TiSiO4 (Pmma)

This crystal was derived from GeSiO4 (Pmma; itself made from SiO2 by substitution) by replacing Ge by Ti.

PBE: plane-wave DFT (VASP), gave the structure
SevenNet-l3i5: machine-learned potential, relaxed for itself

Computing times, on virtual CPUs of a shared server
Method | k-points | One run
PBE (VASP) | 5×5×4 | 4 min on 1 CPU
SevenNet-l3i5 | n/a | under 1 s on 1 CPU
One run is the wall time to compute the 12-atom cell from scratch, at fixed geometry with those k-points, plus any analysis of its bands, orbitals and charges, which differs between methods.

A machine-learned potential finds that this structure, once disturbed, distorts and gains at least 7 meV per atom.

Band gap (eV): PBE gives 3.28
Formation energy (eV/atom): PBE gives −2.908, SevenNet-l3i5 gives −2.893
Volume per atom (Å³): PBE gives 20.79, SevenNet-l3i5 gives 20.86
Bulk modulus (GPa): SevenNet-l3i5 gives 108

In PBE the gap is nearly direct; the valence edge is mainly O p; the conduction edge is mainly Ti d.

At 0 K, SevenNet-l3i5 finds it unstable, with imaginary vibration at the zone centre (down to 73i cm⁻¹).

The crystal is orthorhombic, Pmma (No. 51), with a = 5.480 Å, b = 5.676 Å, c = 8.019 Å. Its sites are O 2c (0, 0, 1/2), 4k (1/4, 0.236, 0.727), 2b (0, 1/2, 0); Si 2e (1/4, 0, 0.611); Ti 2f (3/4, 1/2, 0.145). Ti has 4 O at 1.80 to 1.82 Å; Si has 4 O at 1.63 Å.